Relaxed structures: B4NAs3

In B4NAs3, every As atom was replaced by P or Sb. Each began in the structure of B4NAs3, and the atoms and the lattice relaxed within its symmetry.

B4NAs3 (Pmm2), unstable to distortion according to a learned potential, relaxed in PBE (GPAW):
{"group": "Pmm2", "cell": {"a": 3.231, "b": 6.471, "c": 4.506}, "sites": [["As", "1d", 0.5, 0.5, 0.4944], ["As", "2g", 0, 0.2305, 0.0008], ["B", "1a", 0, 0, 0.3168], ["B", "1b", 0, 0.5, 0.2233], ["B", "2h", 0.5, 0.2025, 0.7221], ["N", "1c", 0.5, 0, 0.5198]]}

B4NSb3 (Pmm2), unstable to distortion according to a learned potential, relaxed in PBE (GPAW):
{"group": "Pmm2", "cell": {"a": 3.524, "b": 7.048, "c": 4.81}, "sites": [["B", "1a", 0, 0, 0.3365], ["B", "1b", 0, 0.5, 0.2127], ["B", "2h", 0.5, 0.1842, 0.711], ["N", "1c", 0.5, 0, 0.5303], ["Sb", "1d", 0.5, 0.5, 0.4965], ["Sb", "2g", 0, 0.2255, 0.0011]]}

B4NP3 (Pmm2), held on the lattice of B4NAs3, relaxed in PBE (GPAW):
{"group": "Pmm2", "cell": {"a": 3.231, "b": 6.471, "c": 4.506}, "sites": [["B", "1a", 0, 0, 0.298], ["B", "1b", 0, 0.5, 0.2289], ["B", "2h", 0.5, 0.2106, 0.7304], ["N", "1c", 0.5, 0, 0.5213], ["P", "1d", 0.5, 0.5, 0.4901], ["P", "2g", 0, 0.2346, 0.0005]]}
